Relaxed structures: CrRh5

A uniaxial stress strained CrRh5 along [100]. Positive strain is tensile. Indices refer to the conventional cell of the ordered crystal (P4/mmm). On the cubic axes of the simpler crystal in which Cr and Rh aren't told apart, [100] is of the type <110>. The atoms and the rest of the lattice relaxed, so that the only stress is the imposed one.

CrRh5 (P4/mmm), relaxed in PBEsol (VASP):
{"group": "P4/mmm", "cell": {"a": 2.654, "c": 11.199}, "sites": [["Cr", "1a", 0, 0, 0], ["Rh", "1d", 0.5, 0.5, 0.5], ["Rh", "2g", 0, 0, 0.3321], ["Rh", "2h", 0.5, 0.5, 0.155]]}

CrRh5 (P4/mmm), relaxed in MS-B86bl (VASP):
{"group": "P4/mmm", "cell": {"a": 2.664, "c": 11.232}, "sites": [["Cr", "1a", 0, 0, 0], ["Rh", "1d", 0.5, 0.5, 0.5], ["Rh", "2g", 0, 0, 0.3317], ["Rh", "2h", 0.5, 0.5, 0.1548]]}

CrRh5 (P4/mmm), -2.4% uniaxial strain along [100], relaxed in r2SCAN (VASP):
{"group": "Pmmm", "cell": {"a": 2.605, "b": 2.673, "c": 11.387}, "sites": [["Cr", "1a", 0, 0, 0], ["Rh", "1h", 0.5, 0.5, 0.5], ["Rh", "2q", 0, 0, 0.3317], ["Rh", "2t", 0.5, 0.5, 0.1543]]}

CrRh5 (P4/mmm), -2.4% uniaxial strain along [100], relaxed in PBEsol (VASP):
{"group": "Pmmm", "cell": {"a": 2.59, "b": 2.657, "c": 11.314}, "sites": [["Cr", "1a", 0, 0, 0], ["Rh", "1h", 0.5, 0.5, 0.5], ["Rh", "2q", 0, 0, 0.3318], ["Rh", "2t", 0.5, 0.5, 0.1552]]}

CrRh5 (P4/mmm), -2.4% uniaxial strain along [100], relaxed in MS-B86bl (VASP):
{"group": "Pmmm", "cell": {"a": 2.6, "b": 2.667, "c": 11.344}, "sites": [["Cr", "1a", 0, 0, 0], ["Rh", "1h", 0.5, 0.5, 0.5], ["Rh", "2q", 0, 0, 0.3315], ["Rh", "2t", 0.5, 0.5, 0.155]]}

CrRh5 (P4/mmm), -1.2% uniaxial strain along [100], relaxed in r2SCAN (VASP):
{"group": "Pmmm", "cell": {"a": 2.637, "b": 2.671, "c": 11.329}, "sites": [["Cr", "1a", 0, 0, 0], ["Rh", "1h", 0.5, 0.5, 0.5], ["Rh", "2q", 0, 0, 0.3319], ["Rh", "2t", 0.5, 0.5, 0.1542]]}

CrRh5 (P4/mmm), -1.2% uniaxial strain along [100], relaxed in PBEsol (VASP):
{"group": "Pmmm", "cell": {"a": 2.622, "b": 2.655, "c": 11.256}, "sites": [["Cr", "1a", 0, 0, 0], ["Rh", "1h", 0.5, 0.5, 0.5], ["Rh", "2q", 0, 0, 0.332], ["Rh", "2t", 0.5, 0.5, 0.1551]]}

CrRh5 (P4/mmm), -1.2% uniaxial strain along [100], relaxed in MS-B86bl (VASP):
{"group": "Pmmm", "cell": {"a": 2.632, "b": 2.666, "c": 11.287}, "sites": [["Cr", "1a", 0, 0, 0], ["Rh", "1h", 0.5, 0.5, 0.5], ["Rh", "2q", 0, 0, 0.3315], ["Rh", "2t", 0.5, 0.5, 0.1549]]}

CrRh5 (P4/mmm), +1.2% uniaxial strain along [100], relaxed in r2SCAN (VASP):
{"group": "Pmmm", "cell": {"a": 2.667, "b": 2.701, "c": 11.213}, "sites": [["Cr", "1a", 0, 0, 0], ["Rh", "1h", 0.5, 0.5, 0.5], ["Rh", "2q", 0, 0, 0.3321], ["Rh", "2t", 0.5, 0.5, 0.154]]}

CrRh5 (P4/mmm), +1.2% uniaxial strain along [100], relaxed in PBEsol (VASP):
{"group": "Pmmm", "cell": {"a": 2.652, "b": 2.685, "c": 11.143}, "sites": [["Cr", "1a", 0, 0, 0], ["Rh", "1h", 0.5, 0.5, 0.5], ["Rh", "2q", 0, 0, 0.3322], ["Rh", "2t", 0.5, 0.5, 0.1549]]}

CrRh5 (P4/mmm), +1.2% uniaxial strain along [100], relaxed in MS-B86bl (VASP):
{"group": "Pmmm", "cell": {"a": 2.663, "b": 2.696, "c": 11.179}, "sites": [["Cr", "1a", 0, 0, 0], ["Rh", "1h", 0.5, 0.5, 0.5], ["Rh", "2q", 0, 0, 0.3318], ["Rh", "2t", 0.5, 0.5, 0.1547]]}

CrRh5 (P4/mmm), +2.4% uniaxial strain along [100], relaxed in r2SCAN (VASP):
{"group": "Pmmm", "cell": {"a": 2.665, "b": 2.733, "c": 11.157}, "sites": [["Cr", "1a", 0, 0, 0], ["Rh", "1h", 0.5, 0.5, 0.5], ["Rh", "2q", 0, 0, 0.3322], ["Rh", "2t", 0.5, 0.5, 0.1539]]}

CrRh5 (P4/mmm), +2.4% uniaxial strain along [100], relaxed in PBEsol (VASP):
{"group": "Pmmm", "cell": {"a": 2.65, "b": 2.717, "c": 11.088}, "sites": [["Cr", "1a", 0, 0, 0], ["Rh", "1h", 0.5, 0.5, 0.5], ["Rh", "2q", 0, 0, 0.3323], ["Rh", "2t", 0.5, 0.5, 0.1548]]}

CrRh5 (P4/mmm), +2.4% uniaxial strain along [100], relaxed in MS-B86bl (VASP):
{"group": "Pmmm", "cell": {"a": 2.661, "b": 2.728, "c": 11.125}, "sites": [["Cr", "1a", 0, 0, 0], ["Rh", "1h", 0.5, 0.5, 0.5], ["Rh", "2q", 0, 0, 0.332], ["Rh", "2t", 0.5, 0.5, 0.1546]]}

CrRh5 (P4/mmm), +2.4% uniaxial strain along [100], other dimensions held, relaxed in r2SCAN (VASP):
{"group": "Pmmm", "cell": {"a": 2.669, "b": 2.733, "c": 11.271}, "sites": [["Cr", "1a", 0, 0, 0], ["Rh", "1h", 0.5, 0.5, 0.5], ["Rh", "2q", 0, 0, 0.3323], ["Rh", "2t", 0.5, 0.5, 0.1538]]}

CrRh5 (P4/mmm), +2.4% uniaxial strain along [100], other dimensions held, relaxed in PBEsol (VASP):
{"group": "Pmmm", "cell": {"a": 2.654, "b": 2.717, "c": 11.199}, "sites": [["Cr", "1a", 0, 0, 0], ["Rh", "1h", 0.5, 0.5, 0.5], ["Rh", "2q", 0, 0, 0.3324], ["Rh", "2t", 0.5, 0.5, 0.1548]]}

CrRh5 (P4/mmm), +2.4% uniaxial strain along [100], other dimensions held, relaxed in MS-B86bl (VASP):
{"group": "Pmmm", "cell": {"a": 2.664, "b": 2.728, "c": 11.233}, "sites": [["Cr", "1a", 0, 0, 0], ["Rh", "1h", 0.5, 0.5, 0.5], ["Rh", "2q", 0, 0, 0.332], ["Rh", "2t", 0.5, 0.5, 0.1546]]}
